Relaxed structures: Ir

Superlattices of Ir and Ni were built with (110) interfaces. Each has n planes of Ir and then n of Ni, and n was varied. Each stands free: its atoms and lattice relaxed, so the two kinds of layer share one in-plane lattice. The two pure crystals are given unstrained, in the same structure.

NiIr (P4/mmm), 1 + 1 superlattice, relaxed in PBE (VASP):
{"group": "P4/mmm", "cell": {"a": 2.666, "c": 3.588}, "sites": [["Ir", "1d", 0.5, 0.5, 0.5], ["Ni", "1a", 0, 0, 0]]}

NiIr (P4/mmm), 1 + 1 superlattice, relaxed in rSCAN (VASP):
{"group": "P4/mmm", "cell": {"a": 2.656, "c": 3.525}, "sites": [["Ir", "1d", 0.5, 0.5, 0.5], ["Ni", "1a", 0, 0, 0]]}

NiIr (P4/mmm), 1 + 1 superlattice, relaxed in RPBE (SIESTA):
{"group": "P4/mmm", "cell": {"a": 2.681, "c": 3.618}, "sites": [["Ir", "1d", 0.5, 0.5, 0.5], ["Ni", "1a", 0, 0, 0]]}
